Relaxed structures: Pt2SSe2Te

In Pt2SSe2Te, every Pt atom was replaced by Ti, V, Ge or Hf. Each began in the structure of Pt2SSe2Te, and the atoms and the lattice relaxed within its symmetry.

Pt2SSe2Te (P3m1), relaxed in r2SCAN+rVV10 (our DFT code):
{"group": "P3m1", "cell": {"a": 3.763, "c": 10.519}, "sites": [["Pt", "1b", "1/3", "2/3", 0.5208], ["Pt", "1b", "1/3", "2/3", 0.9802], ["S", "1a", 0, 0, 0.8709], ["Se", "1c", "2/3", "1/3", 0.1001], ["Se", "1c", "2/3", "1/3", 0.6466], ["Te", "1a", 0, 0, 0.3813]]}

Pt2SSe2Te (P3m1), relaxed in rVV10 (our DFT code):
{"group": "P3m1", "cell": {"a": 3.856, "c": 10.339}, "sites": [["Pt", "1b", "1/3", "2/3", 0.5161], ["Pt", "1b", "1/3", "2/3", 0.9848], ["S", "1a", 0, 0, 0.8716], ["Se", "1c", "2/3", "1/3", 0.1084], ["Se", "1c", "2/3", "1/3", 0.6464], ["Te", "1a", 0, 0, 0.3727]]}

Pt2SSe2Te (P3m1), relaxed in vdW-DF3-opt2 (Quantum ESPRESSO):
{"group": "P3m1", "cell": {"a": 3.803, "c": 9.998}, "sites": [["Pt", "1b", "1/3", "2/3", 0.5176], ["Pt", "1b", "1/3", "2/3", 0.9841], ["S", "1a", 0, 0, 0.8694], ["Se", "1c", "2/3", "1/3", 0.109], ["Se", "1c", "2/3", "1/3", 0.649], ["Te", "1a", 0, 0, 0.3707]]}

Pt2SSe2Te (P3m1), relaxed in LDA (VASP) (doubtful: it relaxed to a cell whose proportions differ from the given one's by over 8%):
{"group": "P3m1", "cell": {"a": 3.78, "c": 9.544}, "sites": [["Pt", "1b", "1/3", "2/3", 0.5154], ["Pt", "1b", "1/3", "2/3", 0.9857], ["S", "1a", 0, 0, 0.8685], ["Se", "1c", "2/3", "1/3", 0.1137], ["Se", "1c", "2/3", "1/3", 0.651], ["Te", "1a", 0, 0, 0.3658]]}

Pt2SSe2Te (P3m1), relaxed in optB88-vdW (CP2K):
{"group": "P3m1", "cell": {"a": 3.817, "c": 10.655}, "sites": [["Pt", "1b", "1/3", "2/3", 0.5231], ["Pt", "1b", "1/3", "2/3", 0.9787], ["S", "1a", 0, 0, 0.8694], ["Se", "1c", "2/3", "1/3", 0.1004], ["Se", "1c", "2/3", "1/3", 0.6488], ["Te", "1a", 0, 0, 0.3796]]}

Ti2SSe2Te (P3m1), relaxed in LDA (VASP):
{"group": "P3m1", "cell": {"a": 3.455, "c": 11.956}, "sites": [["S", "1a", 0, 0, 0.8715], ["Se", "1c", "2/3", "1/3", 0.1145], ["Se", "1c", "2/3", "1/3", 0.645], ["Te", "1a", 0, 0, 0.3646], ["Ti", "1b", "1/3", "2/3", 0.5216], ["Ti", "1b", "1/3", "2/3", 0.9828]]}

V2SSe2Te (P3m1), spin-polarized, relaxed in r2SCAN+rVV10 (our DFT code):
{"group": "P3m1", "cell": {"a": 3.432, "c": 12.476}, "sites": [["S", "1a", 0, 0, 0.8752], ["Se", "1c", "2/3", "1/3", 0.1052], ["Se", "1c", "2/3", "1/3", 0.6414], ["Te", "1a", 0, 0, 0.3742], ["V", "1b", "1/3", "2/3", 0.5246], ["V", "1b", "1/3", "2/3", 0.9794]]}

V2SSe2Te (P3m1), spin-polarized, relaxed in rVV10 (our DFT code):
{"group": "P3m1", "cell": {"a": 3.465, "c": 12.467}, "sites": [["S", "1a", 0, 0, 0.8741], ["Se", "1c", "2/3", "1/3", 0.1073], ["Se", "1c", "2/3", "1/3", 0.6427], ["Te", "1a", 0, 0, 0.3736], ["V", "1b", "1/3", "2/3", 0.5233], ["V", "1b", "1/3", "2/3", 0.979]]}

V2SSe2Te (P3m1), spin-polarized, relaxed in LDA (VASP) (doubtful):
{"group": "P3m1", "cell": {"a": 3.279, "c": 12.208}, "sites": [["S", "1a", 0, 0, 0.8652], ["Se", "1c", "2/3", "1/3", 0.1067], ["Se", "1c", "2/3", "1/3", 0.6499], ["Te", "1a", 0, 0, 0.3754], ["V", "1b", "1/3", "2/3", 0.5266], ["V", "1b", "1/3", "2/3", 0.9762]]}

Ge2SSe2Te (P3m1), relaxed in LDA (VASP):
{"group": "P3m1", "cell": {"a": 3.528, "c": 12.051}, "sites": [["Ge", "1b", "1/3", "2/3", 0.5287], ["Ge", "1b", "1/3", "2/3", 0.9846], ["S", "1a", 0, 0, 0.8704], ["Se", "1c", "2/3", "1/3", 0.1113], ["Se", "1c", "2/3", "1/3", 0.6512], ["Te", "1a", 0, 0, 0.3539]]}

Hf2SSe2Te (P3m1), relaxed in r2SCAN+rVV10 (our DFT code):
{"group": "P3m1", "cell": {"a": 3.769, "c": 12.591}, "sites": [["Hf", "1b", "1/3", "2/3", 0.5172], ["Hf", "1b", "1/3", "2/3", 0.9864], ["S", "1a", 0, 0, 0.8791], ["Se", "1c", "2/3", "1/3", 0.1116], ["Se", "1c", "2/3", "1/3", 0.6369], ["Te", "1a", 0, 0, 0.3688]]}

Hf2SSe2Te (P3m1), relaxed in vdW-DF3-opt2 (Quantum ESPRESSO):
{"group": "P3m1", "cell": {"a": 3.739, "c": 12.501}, "sites": [["Hf", "1b", "1/3", "2/3", 0.518], ["Hf", "1b", "1/3", "2/3", 0.9863], ["S", "1a", 0, 0, 0.8764], ["Se", "1c", "2/3", "1/3", 0.1139], ["Se", "1c", "2/3", "1/3", 0.6397], ["Te", "1a", 0, 0, 0.3657]]}

Hf2SSe2Te (P3m1), relaxed in LDA (VASP):
{"group": "P3m1", "cell": {"a": 3.665, "c": 12.227}, "sites": [["Hf", "1b", "1/3", "2/3", 0.5173], ["Hf", "1b", "1/3", "2/3", 0.9868], ["S", "1a", 0, 0, 0.8747], ["Se", "1c", "2/3", "1/3", 0.1177], ["Se", "1c", "2/3", "1/3", 0.6421], ["Te", "1a", 0, 0, 0.3614]]}

Ge2SSe2Te (P3m1), held on the lattice of Pt2SSe2Te, relaxed in r2SCAN+rVV10 (our DFT code):
{"group": "P3m1", "cell": {"a": 3.763, "c": 10.524}, "sites": [["Ge", "1b", "1/3", "2/3", 0.5235], ["Ge", "1b", "1/3", "2/3", 0.9803], ["S", "1a", 0, 0, 0.8573], ["Se", "1c", "2/3", "1/3", 0.1155], ["Se", "1c", "2/3", "1/3", 0.6604], ["Te", "1a", 0, 0, 0.363]]}

Ge2SSe2Te (P3m1), held on the lattice of Pt2SSe2Te, relaxed in rVV10 (our DFT code):
{"group": "P3m1", "cell": {"a": 3.856, "c": 10.338}, "sites": [["Ge", "1b", "1/3", "2/3", 0.5193], ["Ge", "1b", "1/3", "2/3", 0.9837], ["S", "1a", 0, 0, 0.8548], ["Se", "1c", "2/3", "1/3", 0.1339], ["Se", "1c", "2/3", "1/3", 0.6616], ["Te", "1a", 0, 0, 0.3467]]}

Ge2SSe2Te (P3m1), held on the lattice of Pt2SSe2Te, relaxed in LDA (VASP) (doubtful: it relaxed to a cell whose proportions differ from the given one's by over 8%):
{"group": "P3m1", "cell": {"a": 3.78, "c": 9.543}, "sites": [["Ge", "1b", "1/3", "2/3", 0.5214], ["Ge", "1b", "1/3", "2/3", 0.981], ["S", "1a", 0, 0, 0.8478], ["Se", "1c", "2/3", "1/3", 0.1324], ["Se", "1c", "2/3", "1/3", 0.6695], ["Te", "1a", 0, 0, 0.3479]]}
